Relaxed structures: Cd4Hg2SSe5

In Cd4Hg2SSe5, a fraction x of the Hg atoms was replaced by Zn. Every composition used one cell of 24 atoms with 4 of these sites, and the atoms and the lattice relaxed.

Cd4Hg2SSe5 (P1), relaxed in r2SCAN:
24
Lattice="7.9803 -2.1612 -0.0034 -0.0003 -8.6459 -0.0006 2.7207 4.3224 -9.9102" pbc="T T T"
Hg 7.015 -4.322 -9.371
Hg 7.015 0.001 -9.37
Cd 3.265 -2.163 -8.694
Cd 3.265 2.16 -8.693
S 3.125 -4.324 -7.302
S 3.125 -0.001 -7.301
Se 7.423 -4.323 -6.73
Se 7.423 0 -6.73
Cd 8.834 -6.484 -6.117
Cd 8.834 -2.161 -6.117
Cd 5.014 -4.324 -5.567
Cd 5.014 -0.001 -5.567
Se 4.867 -6.486 -4.034
Se 4.867 -2.163 -4.034
Se 1.161 -4.322 -3.48
Se 1.161 0.001 -3.48
Hg 2.525 -6.483 -2.73
Hg 2.525 -2.16 -2.73
Cd 6.806 -6.486 -2.221
Cd 6.806 -2.163 -2.221
Se 6.659 -8.647 -0.686
Se 6.66 -4.324 -0.685
Se 2.871 -6.483 -0.094
Se 2.871 -2.16 -0.094

Cd4Hg2SSe5 (P1), relaxed in PBE:
24
Lattice="8.0658 -2.1831 -0.0101 -0.0002 -8.7331 -0.0005 2.7582 4.3661 -10.0249" pbc="T T T"
Hg 7.09 -4.366 -9.475
Hg 7.09 0.001 -9.474
Cd 3.311 -2.184 -8.796
Cd 3.311 2.182 -8.796
S 3.168 -4.368 -7.385
S 3.168 -0.001 -7.385
Se 7.512 -4.366 -6.81
Se 7.512 0.001 -6.81
Cd 8.94 -6.549 -6.197
Cd 8.941 -2.183 -6.197
Cd 5.076 -4.368 -5.632
Cd 5.076 -0.001 -5.632
Se 4.926 -6.551 -4.083
Se 4.926 -2.184 -4.082
Se 1.17 -4.366 -3.523
Se 1.17 0.001 -3.523
Hg 2.549 -6.549 -2.775
Hg 2.549 -2.182 -2.774
Cd 6.881 -6.551 -2.246
Cd 6.881 -2.184 -2.246
Se 6.728 -8.734 -0.694
Se 6.728 -4.368 -0.694
Se 2.9 -6.549 -0.105
Se 2.9 -2.182 -0.105

Cd8ZnHg3S2Se10 (P1), relaxed in PBE:
24
Lattice="8.0157 -2.1649 -0.0062 -0.0018 -8.6663 -0.0009 2.7371 4.3326 -9.9367" pbc="T T T"
Hg 7.048 -0.034 -9.452
Hg 6.994 -4.293 -9.375
Cd 3.311 -2.158 -8.755
Cd 3.276 2.157 -8.715
S 3.153 -4.324 -7.328
S 3.129 -0.01 -7.315
Se 7.428 0.004 -6.774
Se 7.453 -4.332 -6.712
Cd 8.892 -6.518 -6.123
Cd 8.869 -2.144 -6.09
Cd 5.014 0.026 -5.558
Cd 5.017 -4.358 -5.546
Se 4.764 -6.502 -3.954
Se 4.912 -2.163 -4.033
Se 1.247 -4.463 -3.454
Se 1.272 0.128 -3.437
Zn 2.548 -6.497 -2.769
Hg 2.526 -2.175 -2.748
Cd 6.856 -6.531 -2.255
Cd 6.893 -2.136 -2.233
Se 6.657 -8.662 -0.665
Se 6.711 -4.339 -0.724
Se 2.847 -6.493 -0.282
Se 2.878 -2.168 -0.088

Cd4ZnHgSSe5 (P1), relaxed in PBE:
24
Lattice="7.9554 -2.1505 -0.0111 -0.0004 -8.6038 0.0059 2.7239 4.3088 -9.8719" pbc="T T T"
Zn 6.995 -0.009 -9.375
Hg 6.943 -4.261 -9.313
Cd 3.342 -2.117 -8.704
Cd 3.265 2.125 -8.703
S 3.151 -4.296 -7.315
S 3.093 0.001 -7.26
Se 7.357 -0.002 -6.901
Se 7.401 -4.303 -6.655
Cd 8.829 -6.496 -6.128
Cd 8.786 -2.105 -6.035
Cd 5.013 0.042 -5.566
Cd 4.975 -4.334 -5.51
Se 4.894 -2.132 -4.026
Se 4.717 -6.461 -3.926
Se 1.21 -4.43 -3.442
Se 1.262 0.127 -3.371
Zn 2.528 -6.424 -2.699
Hg 2.536 -2.177 -2.717
Cd 6.778 -6.451 -2.216
Cd 6.822 -2.152 -2.185
Se 6.623 -8.595 -0.653
Se 6.502 -4.306 -0.633
Se 2.934 -6.32 -0.223
Se 2.937 -2.274 -0.055

Cd4Zn2SSe5 (P1), relaxed in r2SCAN:
24
Lattice="7.789 -2.0895 -0.0181 -0.0003 -8.3592 -0.0004 2.674 4.1793 -9.6456" pbc="T T T"
Zn 6.827 -4.179 -9.168
Zn 6.827 0 -9.167
Cd 3.285 -2.091 -8.551
Cd 3.285 2.089 -8.551
S 3.051 -4.18 -7.133
S 3.051 -0.001 -7.133
Se 7.184 -4.179 -6.721
Se 7.184 0.001 -6.721
Cd 8.611 -6.269 -5.934
Cd 8.611 -2.089 -5.933
Cd 4.887 -4.18 -5.409
Cd 4.887 -0.001 -5.409
Se 4.64 -6.27 -3.838
Se 4.64 -2.091 -3.837
Se 1.283 -4.179 -3.273
Se 1.283 0.001 -3.273
Zn 2.499 -6.269 -2.621
Zn 2.499 -2.089 -2.621
Cd 6.671 -6.27 -2.155
Cd 6.672 -2.09 -2.155
Se 6.361 -8.36 -0.594
Se 6.361 -4.18 -0.594
Se 2.945 -6.269 -0.185
Se 2.945 -2.089 -0.185

Cd4Zn2SSe5 (P1), relaxed in PBE:
24
Lattice="7.8663 -2.1131 -0.0158 -0.0002 -8.4534 -0.0005 2.6973 4.2262 -9.7419" pbc="T T T"
Zn 6.894 -4.226 -9.254
Zn 6.894 0 -9.254
Cd 3.31 -2.114 -8.63
Cd 3.31 2.112 -8.63
S 3.081 -4.228 -7.205
S 3.081 -0.001 -7.205
Se 7.256 -4.226 -6.78
Se 7.256 0.001 -6.78
Cd 8.695 -6.339 -5.996
Cd 8.695 -2.113 -5.995
Cd 4.929 -4.228 -5.462
Cd 4.929 -0.001 -5.462
Se 4.69 -6.341 -3.879
Se 4.69 -2.114 -3.879
Se 1.291 -4.226 -3.311
Se 1.291 0.001 -3.311
Zn 2.522 -6.339 -2.648
Zn 2.522 -2.113 -2.648
Cd 6.736 -6.341 -2.174
Cd 6.736 -2.114 -2.174
Se 6.429 -8.454 -0.602
Se 6.429 -4.227 -0.602
Se 2.971 -6.339 -0.182
Se 2.971 -2.112 -0.182
